Crystal record: Li16Nb2P8O (R-3)

This crystal was modelled from Li16Ta2N8O (R-3) by replacing N by P, then replacing Ta by Nb.

Structure relaxed by PBEsol in the program VASP. Also run on that structure: the hybrid HSE06@PBE (GPAW) and mBJ (VASP). Relaxed separately: the machine-learned potential MACE-MPA-0.

Computing times, on virtual CPUs of a shared server
Method | k-points | One run
PBEsol (VASP) | 3×3×3 | not given
mBJ (VASP) | 3×3×3 | not given
HSE06@PBE (GPAW) | 2×2×2 | 2.6 min on 6 CPUs
MACE-MPA-0 | n/a | 1.2 s on 1 CPU
One run is the wall time to compute the 27-atom cell from scratch, at fixed geometry with those k-points, plus any analysis of its bands, orbitals and charges, which differs between methods.

The HSE06@PBE k-mesh misses a band edge, which was reached by a step of 0.11 eV along the PBEsol bands. The formation energy's elemental references include orthorhombic P. In PBEsol, the valence edge lies off the points of symmetry and was only roughly located, which at times puts the hole mass 10% or more off.

data_Li16Nb2P8O
_symmetry_space_group_name_H-M 'R-3'
_symmetry_Int_Tables_number 148
_cell_length_a 7.011
_cell_length_b 7.011
_cell_length_c 29.845
_cell_angle_alpha 90
_cell_angle_beta 90
_cell_angle_gamma 120
loop_
_atom_site_label
_atom_site_fract_x
_atom_site_fract_y
_atom_site_fract_z
Li1 0 0 0.4128
Li2 0 0 0.0698
Li3 0.0054 0.3045 0.0223
Li4 0.3578 0.0101 0.194
P1 0.3473 0.0143 0.1075
P2 0 0 0.3304
O1 0 0 0
Nb1 0 0 0.2515

Property | Method and value
Band gap (eV) | PBEsol gives 1.78, HSE06@PBE gives 2.50, mBJ gives 2.08
Formation energy (eV/atom) | PBEsol gives −0.816, MACE-MPA-0 gives −0.830
Volume per atom (Å³) | PBEsol gives 15.68, MACE-MPA-0 gives 16.05
Bulk modulus (GPa) | MACE-MPA-0 gives 50
Harmonic-mean hole mass (m_e) | PBEsol gives 1.18

In PBEsol the gap is nearly direct; the valence edge is mainly P p; the conduction edge is mainly Nb d and P p.

At 0 K, MACE-MPA-0 finds no imaginary vibration at the zone centre.